Trigonal Na11Tl3Mn2O9 from first principles

The starting structure is that of Na14Mn2O9 (P3), with the Na on one of its sites replaced by Tl.

VASP relaxed the atoms and the lattice in PBE+U, with PBE PAW potentials (O, Na_pv, Mn_pv, Tl_d), a 520 eV cutoff, Gaussian smearing of 0.05 eV, U = 3.9 eV on Mn d and 4×4×2 k-points along the computed cell's own vectors. r2SCAN was run once at that geometry, with no U, from the same starting spins. The spins are collinear and spin–orbit coupling is left out, so no moment has an orbital part. An atom's moment is the part within a sphere round it, so the atoms' moments needn't add up to the cell's. In a test, such moments on V to Ni lay typically 0.2 to 0.4 μB from measured ordered moments. In a test, a search of spin orders like the one below ended with antiparallel spins for three in four known antiferromagnets, and with parallel ones for seven in eight ferromagnets.

Computing times, on virtual CPUs of a shared Intel Xeon server
Method | k-points | Work | Runs | Total CPU time
PBE+U (VASP) | 4×4×2 | 1 cell of 25 atoms, relaxed | 3 | 53 min
r2SCAN (VASP) | 4×4×2 | 1 cell of 25 atoms, fixed geometry | 1 | 49 min
A total includes any relaxation, mostly from another method's geometry, and further runs for band edges, spin states, other properties or references, whose cells and meshes can differ.

The atoms moved far, or the cell changed much in shape, as it relaxed. So its bonds may not be those of the starting structure. The PBE+U formation energy is against the pure elements, each relaxed by the same method but with no U on Mn. It includes the fitted corrections of Wang et al. (2021) that the Materials Project uses: −0.687 eV for each O and −1.668 eV for each Mn. In a test on known compounds, such values lay typically 0.05 eV per atom from measured enthalpies, and over 0.18 in one case of ten. It doesn't show whether the crystal is stable against other compounds.

The crystal is trigonal (P3). Its 25-atom cell in extended XYZ format, in Å:
25
Lattice="6.6215 0 0 -3.3107 5.7344 0 0 0 11.5655" pbc="T T T"
O 0 3.823 1.045
O 3.311 1.911 0.382
O 0 0 0.76
O 4.064 3.676 6.979
O 1.406 1.681 6.979
O 4.463 0.377 6.979
O -0.833 2.05 3.914
O 1.952 3.988 3.914
O -1.119 5.431 3.914
Na 0 0 3.143
Na 0 0 8.024
Na -0.744 2.168 6.421
Na 1.805 4.006 6.421
Na -1.061 5.295 6.421
Na 4.097 3.565 4.621
Na 1.486 1.766 4.621
Na 4.349 0.404 4.621
Na 2.326 3.666 1.571
Na 2.284 0.181 1.571
Na 5.322 1.887 1.571
Mn 0 3.823 3.235
Mn 3.311 1.911 7.597
Tl 1.005 1.938 10.839
Tl 1.13 5.636 10.839
Tl -2.135 3.895 10.839

Spin moments in μB, in the same order of atoms:
PBE+U: 0.01 0.00 0.01 0.03 0.03 0.03 0.04 0.04 0.04 0.00 0.00 0.00 0.00 0.00 0.00 0.00 0.00 0.00 0.00 0.00 4.50 4.47 0.01 0.01 0.01
r2SCAN: 0.03 0.00 0.01 0.07 0.07 0.07 0.07 0.07 0.07 0.00 0.00 0.00 0.00 0.00 0.00 0.00 0.00 0.00 0.00 0.00 4.36 4.32 0.01 0.01 0.01

Property | Method and value
Net spin moment of the 25-atom cell | PBE+U gives 10.00 μB, r2SCAN gives 9.99 μB
Formation energy | PBE+U gives −1.408 eV/atom
Volume | PBE+U gives 17.57 Å³ per atom

In PBE+U the state given has parallel spins, and a gap at the computed k-points. Its spins started with sizes of 5 μB on Mn. The crystal was first relaxed from a start with parallel spins, and one other pattern of signs was then tried at that geometry. The first state is the one given. The other had antiparallel spins that cancel, and lay within 1 meV per atom of Mn of it, above or below. So small a difference leaves the true order open. The relaxation kept the symmetry of the atoms and their starting spins. Any distortions of under 0.02 Å were then averaged out.